Relaxed structures: WMoS4

One point defect at a time was put into WMoS4: W-on-S antisite (next to 3 Mo); Mo vacancy; Cu interstitial. The perfect cell has 24 atoms. Its lattice was held, and the atoms relaxed.

A neutral W-on-S antisite (next to 3 Mo) in WMoS4 (P-6m2), 24-atom cell, spin-polarized, relaxed in rev-vdW-DF2 (VASP):
{"group": "P3m1", "cell": {"a": 6.338, "c": 12.369}, "sites": [["Mo", "1b", "1/3", "2/3", 0.9961], ["Mo", "3d", 0.3301, 0.165, 0.9959], ["S", "1a", 0, 0, 0.1223], ["S", "1b", "1/3", "2/3", 0.3789], ["S", "1b", "1/3", "2/3", 0.6347], ["S", "3d", 0.002, 0.501, 0.1233], ["S", "3d", 0.0051, 0.5026, 0.8677], ["S", "3d", 0.3296, 0.1648, 0.6349], ["S", "3d", 0.3348, 0.1674, 0.3787], ["W", "1a", 0, 0, 0.505], ["W", "1a", 0, 0, 0.8402], ["W", "3d", 0.0009, 0.5005, 0.5072]]}

A neutral Mo vacancy in WMoS4 (P-6m2), 24-atom cell, spin-polarized, relaxed in rev-vdW-DF2 (VASP):
{"group": "P-6m2", "cell": {"a": 6.338, "c": 12.369}, "sites": [["Mo", "3j", 0.1635, 0.3271, 0], ["S", "2h", "1/3", "2/3", 0.1253], ["S", "2i", "2/3", "1/3", 0.3725], ["S", "6n", 0.1667, 0.3333, 0.3724], ["S", "6n", 0.3318, 0.1659, 0.1251], ["W", "1d", "1/3", "2/3", 0.5], ["W", "3k", 0.3333, 0.1667, 0.5]]}

A neutral Cu interstitial in WMoS4 (P-6m2), 24-atom cell, relaxed in rev-vdW-DF2 (VASP):
{"group": "P3m1", "cell": {"a": 6.338, "c": 12.369}, "sites": [["Cu", "1a", 0, 0, 0.7941], ["Mo", "1a", 0, 0, 0.017], ["Mo", "3d", 0.5023, 0.0047, 0.0184], ["S", "1a", 0, 0, 0.3728], ["S", "1a", 0, 0, 0.6215], ["S", "1c", "2/3", "1/3", 0.1467], ["S", "1c", "2/3", "1/3", 0.8891], ["S", "3d", 0.0004, 0.5002, 0.6289], ["S", "3d", 0.1656, 0.3312, 0.1443], ["S", "3d", 0.1736, 0.3472, 0.8895], ["S", "3d", 0.5006, 0.0012, 0.372], ["W", "1c", "2/3", "1/3", 0.5009], ["W", "3d", 0.1686, 0.3372, 0.4995]]}
